Monoclinic Ba4TeI4 from first principles

The starting structure is a calculated one from the Alexandria database (agm006031504).

How was it computed?
The geometry is from PBEsol (420 eV cutoff) under symmetry constraints. Values from the machine-learned potential MACE-MPA-0 and r2SCAN follow a separate relaxation.

Computing times, on virtual CPUs of a shared AMD EPYC server
Method | k-points | One run
PBEsol | 7×7×7 | 95 s on 2 CPUs
r2SCAN | 7×7×7 | 90 s on 2 CPUs
HSE06 | 7×7×7 | 2 min on 16 CPUs
HSEsol | 7×7×7 | 2.9 min on 16 CPUs
MACE-MPA-0 | n/a | under 1 s on 1 CPU
One run is the wall time to compute the 9-atom cell from scratch, at fixed geometry with those k-points, plus any analysis of its bands, orbitals and charges, which differs between methods.

The formation energy's elemental references include the I2 molecule. The density of states is a broadened average over interpolated bands, and can be 20% or more from the value at the Fermi level itself.

What does the calculation predict?
Formation energy (eV/atom): PBEsol gives −1.771, MACE-MPA-0 gives −1.703, r2SCAN gives −1.963
Volume per atom (Å³): PBEsol gives 43.98, MACE-MPA-0 gives 48.81, r2SCAN gives 46.83
Bulk modulus (GPa): PBEsol gives 15, MACE-MPA-0 gives 11, r2SCAN gives 15
Density of states at E_F (states/eV per atom): PBEsol gives 0.42, r2SCAN gives 0.44
Shear modulus (GPa): PBEsol gives 8, MACE-MPA-0 gives 5, r2SCAN gives 8
Debye temperature from elasticity (K): PBEsol gives 121, MACE-MPA-0 gives 93, r2SCAN gives 122

It has no band gap in PBEsol, and the states at the Fermi level are mainly Ba d. It has none in HSE06 or HSEsol either.

What is known of its stability?
At 0 K, PBEsol finds no imaginary vibration at the zone centre.

Where are the atoms?
The crystal is monoclinic (C2/m). Its primitive cell in extended XYZ format, in Å:
9
Lattice="0 -4.8638 0 -7.8693 2.4319 -0.0525 -1.8721 2.4319 -10.3543" pbc="T T T"
Te 0 0 0
I -3.606 -2.432 -2.257
I -6.136 2.432 -8.149
I -6.995 0 -4.2
I -2.746 0 -6.207
Ba -8.432 0 -7.35
Ba -1.31 0 -3.056
Ba -4.005 0 -9.445
Ba -5.736 0 -0.962